Relaxed structures: Cu2InAlO4

Films of Cu2InAlO4 with (11-20) faces were cut to different thicknesses. Each has the bulk's composition, and bare surfaces. The in-plane lattice was held at the bulk's, and all atoms relaxed.

The (11-20) surface of Cu2InAlO4 (P-3m1), 4.6 Å film, relaxed in PBEsol (VASP):
24
Lattice="11.5365 0 0 0 5.3154 0 0 0 16.0688" pbc="T T F"
O 6.934 0.997 6.378
In 5.768 2.658 6.4
O 4.603 4.318 6.378
O 10.621 1.142 6.603
Cu 8.757 1.157 6.63
O 0.915 4.174 6.603
Cu 2.779 4.159 6.63
Al 0 2.658 6.792
Al 0 0 8.034
In 5.768 0 8.034
O 1.012 1.678 8.034
Cu 2.837 1.791 8.034
O 4.641 1.758 8.034
Cu 8.699 3.525 8.034
O 6.895 3.558 8.034
O 10.525 3.638 8.034
Al 0 2.658 9.276
Cu 8.757 1.157 9.439
Cu 2.779 4.159 9.439
O 10.621 1.142 9.466
O 0.915 4.174 9.466
O 6.934 0.997 9.691
In 5.768 2.658 9.668
O 4.603 4.318 9.691

The (11-20) surface of Cu2InAlO4 (P-3m1), 6.1 Å film, relaxed in PBEsol (VASP):
32
Lattice="11.5365 0 0 0 5.3154 0 0 0 17.6032" pbc="T T F"
O 6.904 0.993 6.256
O 4.633 4.322 6.256
O 10.548 1.313 6.44
In 5.768 2.658 6.396
O 0.989 4.002 6.44
Cu 8.697 1.238 6.532
Cu 2.839 4.078 6.532
Al 0 2.658 7.128
Al 0 0 7.187
In 5.768 0 7.856
O 1.011 1.351 7.86
O 10.526 3.965 7.86
O 4.638 1.778 8.023
O 6.898 3.538 8.023
Cu 2.822 1.556 8.078
Cu 8.715 3.759 8.078
Cu 8.715 1.101 9.525
Cu 2.822 4.214 9.525
O 6.898 0.88 9.58
O 4.638 4.435 9.58
O 10.526 1.307 9.743
In 5.768 2.658 9.747
O 1.011 4.008 9.743
Al 0 2.658 10.416
Al 0 0 10.475
Cu 2.839 1.42 11.072
Cu 8.697 3.895 11.072
In 5.768 0 11.207
O 0.989 1.344 11.164
O 10.548 3.971 11.164
O 4.633 1.664 11.347
O 6.904 3.651 11.347

The (11-20) surface of Cu2InAlO4 (P-3m1), 7.7 Å film, relaxed in PBEsol (VASP):
40
Lattice="11.5365 0 0 0 5.3154 0 0 0 19.1376" pbc="T T F"
O 6.961 1.007 6.254
In 5.768 2.658 6.29
O 4.575 4.309 6.254
Cu 8.769 1.164 6.638
Cu 2.767 4.151 6.638
O 10.63 1.135 6.716
O 0.906 4.18 6.716
Al 0 2.658 6.978
In 5.768 0 7.83
O 4.637 1.782 7.909
O 6.9 3.534 7.909
Al 0 0 8.053
O 0.99 1.729 8.193
Cu 2.83 1.804 8.153
Cu 8.706 3.511 8.153
O 10.547 3.586 8.193
O 6.884 0.843 9.569
Cu 8.734 0.898 9.569
O 10.602 0.892 9.569
Al 0 2.658 9.569
In 5.768 2.658 9.569
O 0.934 4.424 9.569
Cu 2.803 4.417 9.569
O 4.652 4.472 9.569
O 0.99 1.729 10.945
O 10.547 3.586 10.945
Cu 2.83 1.804 10.985
Cu 8.706 3.511 10.985
Al 0 0 11.084
O 4.637 1.782 11.228
O 6.9 3.534 11.228
In 5.768 0 11.308
Al 0 2.658 12.16
O 10.63 1.135 12.421
O 0.906 4.18 12.421
Cu 8.769 1.164 12.499
Cu 2.767 4.151 12.499
In 5.768 2.658 12.848
O 6.961 1.007 12.884
O 4.575 4.309 12.884
